Relaxed structures: Li3PSe4

In Li3PSe4, a fraction x of the Li atoms was replaced by Ag. Every composition used one cell of 8 atoms with 3 of these sites, and the atoms and the lattice relaxed.

Li3PSe4 (I-42m), relaxed in HSE06 (VASP):
{"group": "I-42m", "cell": {"a": 5.898, "c": 10.556}, "sites": [["Li", "2a", 0, 0, 0], ["Li", "4d", 0, 0.5, 0.25], ["P", "2b", 0, 0, 0.5], ["Se", "8i", 0.2158, 0.2158, 0.6208]]}

Li3PSe4 (I-42m), relaxed in PBEsol+D3(BJ) (GPAW) (doubtful: it relaxed to a cell whose proportions differ from the given one's by over 8%):
{"group": "I-42m", "cell": {"a": 5.969, "c": 9.598}, "sites": [["Li", "2a", 0, 0, 0], ["Li", "4d", 0, 0.5, 0.25], ["P", "2b", 0, 0, 0.5], ["Se", "8i", 0.2174, 0.2174, 0.6285]]}

Li3PSe4 (I-42m), relaxed in r2SCAN+D4 (VASP):
{"group": "I-42m", "cell": {"a": 5.899, "c": 10.413}, "sites": [["Li", "2a", 0, 0, 0], ["Li", "4d", 0, 0.5, 0.25], ["P", "2b", 0, 0, 0.5], ["Se", "8i", 0.2166, 0.2166, 0.6222]]}

Li2AgPSe4 (I-42m), relaxed in PBEsol+D3(BJ) (GPAW):
{"group": "I-42m", "cell": {"a": 5.732, "c": 10.534}, "sites": [["Ag", "2a", 0, 0, 0], ["Li", "4d", 0, 0.5, 0.25], ["P", "2b", 0, 0, 0.5], ["Se", "8i", 0.2204, 0.2204, 0.6246]]}

Li2AgPSe4 (I-42m), relaxed in r2SCAN+D4 (VASP):
{"group": "I-42m", "cell": {"a": 5.869, "c": 10.608}, "sites": [["Ag", "2a", 0, 0, 0], ["Li", "4d", 0, 0.5, 0.25], ["P", "2b", 0, 0, 0.5], ["Se", "8i", 0.2155, 0.2155, 0.6232]]}

LiAg2PSe4 (I-42m), relaxed in PBEsol (VASP):
{"group": "I-42m", "cell": {"a": 5.932, "c": 10.955}, "sites": [["Ag", "4d", 0, 0.5, 0.25], ["Li", "2a", 0, 0, 0], ["P", "2b", 0, 0, 0.5], ["Se", "8i", 0.2209, 0.2209, 0.6144]]}

LiAg2PSe4 (I-42m), relaxed in r2SCAN (VASP):
{"group": "I-42m", "cell": {"a": 5.938, "c": 11.241}, "sites": [["Ag", "4d", 0, 0.5, 0.25], ["Li", "2a", 0, 0, 0], ["P", "2b", 0, 0, 0.5], ["Se", "8i", 0.2191, 0.2191, 0.6116]]}

LiAg2PSe4 (I-42m), relaxed in r2SCAN+D4 (VASP):
{"group": "I-42m", "cell": {"a": 5.906, "c": 11.195}, "sites": [["Ag", "4d", 0, 0.5, 0.25], ["Li", "2a", 0, 0, 0], ["P", "2b", 0, 0, 0.5], ["Se", "8i", 0.2201, 0.2201, 0.6115]]}

Ag3PSe4 (I-42m), relaxed in r2SCAN+D4 (VASP):
{"group": "I-42m", "cell": {"a": 5.931, "c": 11.249}, "sites": [["Ag", "2a", 0, 0, 0], ["Ag", "4d", 0, 0.5, 0.25], ["P", "2b", 0, 0, 0.5], ["Se", "8i", 0.2179, 0.2179, 0.6138]]}
